Relaxed structures: BiVO4

In BiVO4, every V atom was replaced by As or Ta. Each began in the structure of BiVO4, and the atoms and the lattice relaxed within its symmetry.

BiAsO4 (Cmmm), unstable to distortion according to a learned potential, relaxed in PBE (VASP) (doubtful):
{"group": "Cmmm", "cell": {"a": 7.018, "b": 7.264, "c": 3.127}, "sites": [["As", "2a", 0, 0, 0], ["Bi", "2c", 0, 0.5, 0.5], ["O", "4g", 0.2418, 0.5, 0], ["O", "4j", 0, 0.1689, 0.5]]}

BiAsO4 (Cmmm), held on the lattice of BiVO4, relaxed in PBE (VASP):
{"group": "Cmmm", "cell": {"a": 7.041, "b": 7.133, "c": 3.139}, "sites": [["As", "2a", 0, 0, 0], ["Bi", "2c", 0, 0.5, 0.5], ["O", "4g", 0.2426, 0.5, 0], ["O", "4j", 0, 0.1702, 0.5]]}
